Crystal record: BiPTe2S4 (P1)

BiPTe2S4 was built from AsTeS2 (P1) by making a 1 + 1 superlattice of As and P (100) planes (on the ordered crystal's own axes), then replacing As by Bi.

Method
We optimised the atoms and lattice with plane-wave PBEsol in VASP. We then ran the hybrid HSE06 (PySCF) and r2SCAN (GPAW) on the result.

Computing times, on virtual CPUs of a shared AMD EPYC server
Method | k-points | One run
PBEsol (VASP) | 5×4×3 | not given
r2SCAN (GPAW) | 5×4×3 | not given
B3LYP (PySCF) | 3×2×2 | 28 min on 1 CPU
HSE06 (PySCF) | 3×2×2 | 28 min on 1 CPU
RPA@r2SCAN (VASP) | n/a | not given
One run is the wall time to compute the 8-atom cell from scratch, at fixed geometry with those k-points, plus any analysis of its bands, orbitals and charges, which differs between methods. The RPA's time for a cell covers about twenty starts of its program, on the primitive cell and several k-meshes, which count as one run.

An atom moved by 1.1 Å as the cell relaxed, so its bonds may not be those that it was built with. The cell's proportions changed by 75% as it relaxed. Spin-orbit coupling is left out of the properties listed below, though the crystal holds Bi and Te. The formation energy's elemental references include orthorhombic P and the S8 molecule.

Structure
The crystal is triclinic (P1). Its primitive cell in extended XYZ format, in Å:
8
Lattice="-0.4996 -1.0563 4.0926 5.3834 -1.0765 -0.2062 -2.0355 10.3281 0.1874" pbc="T T T"
S -0.357 6.154 2.867
S 1.572 -0.618 3.585
S 3.215 7.414 0.414
S -0.452 1.204 1.411
P 2.841 8.295 3.687
Bi 0.395 8.375 1.541
Te 4.611 2.373 0.32
Te 1.294 4.658 1.88

Properties
Property | PBEsol | HSE06 | r2SCAN
Band gap (eV) | 1.08 | 1.71 | 1.34
Formation energy (eV/atom) | −0.091 | n/a | n/a
Volume per atom (Å³) | 27.28 | n/a | n/a
Harmonic-mean electron mass (m_e) | 1.314 | n/a | 1.147

In PBEsol the gap is indirect; the valence edge is mainly Te p and S p; the conduction edge is mainly S p and Bi p. The hybrid B3LYP in the program PySCF disagrees on the band gap, giving 2.23 eV. r2SCAN-L in the program VASP has no result, as its relaxation didn't settle in 14 steps. The machine-learned potential SevenNet-0 has no result, as it relaxes the parent to another structure.

Stability
The RPA's numerical error is about 5 meV per atom in a crystal with a clear gap and 15 in one without, or at times three times that, so it doesn't resolve smaller differences. In RPA@r2SCAN (VASP), at the PBEsol geometry and so with some strain energy, this crystal's formation energy from the elements is −0.192 eV/atom.